Crystal record: YSc6InN8 (Pmm2)

The starting structure is that of ScN (Fm-3m), with 1/8 of the Sc replaced by In and 1/8 of the Sc replaced by Y in one ordered arrangement.

VASP relaxed the cell in PBE, with PBE PAW potentials (N, Sc_sv, Y_sv, In_d), a 520 eV cutoff, Gaussian smearing of 0.02 eV. A copy was also relaxed with the machine-learned potential MACE-MPA-0.

Computing times, on virtual CPUs of a shared server
Method | k-points | One run
PBE (VASP) | 8×5×2 | 2.9 min on 6 CPUs
MACE-MPA-0 | n/a | under 1 s on 1 CPU
One run is the wall time to compute the 16-atom cell from scratch, at fixed geometry with those k-points, plus any analysis of its bands, orbitals and charges, which differs between methods.

The crystal is orthorhombic (Pmm2). Its primitive cell in POSCAR format:
YSc6InN8
1.0
-3.2489 0 0
0 -4.6078 0
0 0 12.9787
N Sc Y In
8 6 1 1
Direct
0 0.5 0.0072
0.5 0 0.8776
0 0.5 0.7455
0.5 0 0.6339
0 0.5 0.4986
0.5 0 0.3656
0 0.5 0.2486
0.5 0 0.1226
0 0 0.0018
0 0 0.7531
0.5 0.5 0.6289
0.5 0.5 0.3695
0 0 0.2463
0.5 0.5 0.1245
0 0 0.4994
0.5 0.5 0.8768

Y has 6 N at 2.30 to 2.38 Å; Sc has 6 N at 2.22 to 2.35 Å; In has 6 N at 2.30 to 2.36 Å.

Band gap (eV): PBE gives 0.28
Formation energy (eV/atom): PBE gives −1.573, MACE-MPA-0 gives −1.621
Volume per atom (Å³): PBE gives 12.14, MACE-MPA-0 gives 12.11
Bulk modulus (GPa): MACE-MPA-0 gives 179

At 0 K, MACE-MPA-0 finds no imaginary vibration in a supercell of 64 atoms.